Relaxed structures: Co2FeAl

One point defect at a time was put into Co2FeAl: Al vacancy; Fe vacancy. The perfect cell has 32 atoms. Its lattice was held, and the atoms relaxed.

A neutral Fe vacancy in Co2FeAl (Fm-3m), 32-atom cell, spin-polarized, relaxed in PBEsol (Quantum ESPRESSO):
{"group": "Fm-3m", "cell": {"a": 11.252}, "sites": [["Al", "8c", 0.25, 0.25, 0.25], ["Al", "24e", 0, 0, 0.2535], ["Co", "32f", 0.1244, 0.1244, 0.1244], ["Co", "32f", 0.1265, 0.1265, 0.3735], ["Fe", "4a", 0, 0, 0], ["Fe", "24d", 0, 0.25, 0.25]]}
